Li12ReMoN8 (P-4m2)

Li12ReMoN8 was modelled from Li12WMoN8 (P-4m2; itself made from Li6WN4 by substitution) by replacing W by Re.

How was it computed?
VASP relaxed the cell in PBEsol, with PBE PAW potentials (Li_sv, N, Mo_sv, Re), a 520 eV cutoff, Gaussian smearing of 0.02 eV. That geometry also served for r2SCAN (VASP). A copy was also relaxed with the machine-learned potential PET-OMat-S.

Computing times, on virtual CPUs of a shared server
Method | k-points | One run
PBEsol (VASP) | 3×3×4 | 3.6 min on 2 CPUs
r2SCAN (VASP) | 3×3×4 | 2.4 min on 6 CPUs
PET-OMat-S | n/a | under 1 s on 1 CPU
One run is the wall time to compute the 22-atom cell from scratch, at fixed geometry with those k-points, plus any analysis of its bands, orbitals and charges, which differs between methods.

Spin-orbit coupling is left out of the properties listed below, though the crystal holds Re. The spins were started parallel, and another order may lie lower.

What does the calculation predict?
Property | PBEsol | PET-OMat-S | r2SCAN
Band gap (eV) | 0.00 | n/a | 0.26
Formation energy (eV/atom) | −0.740 | −0.746 | n/a
Spin moment per atom (μB) | 0.05 | n/a | 0.05
Volume per atom (Å³) | 9.71 | 9.91 | n/a
Bulk modulus (GPa) | n/a | 78 | n/a

It has no band gap in PBEsol.

What is known of its stability?
At 0 K, PET-OMat-S finds no imaginary vibration in a supercell of 44 atoms.

Where are the atoms?
{"space_group": "P-4m2 (No. 115)", "abc_angstrom": [6.637, 6.637, 4.851], "angles": [90, 90, 90], "sites": [["Li", "4i", 0.2874, 0.2874, 0.5], ["Li", "4h", 0.2126, 0.2126, 0], ["Li", "2g", 0.5, 0, 0.0905], ["Li", "2g", 0, 0.5, 0.4115], ["N", "4k", 0.2516, 0.5, 0.1867], ["N", "4j", 0.2421, 0, 0.303], ["Mo", "1d", 0, 0, 0.5], ["Re", "1b", 0.5, 0.5, 0]]}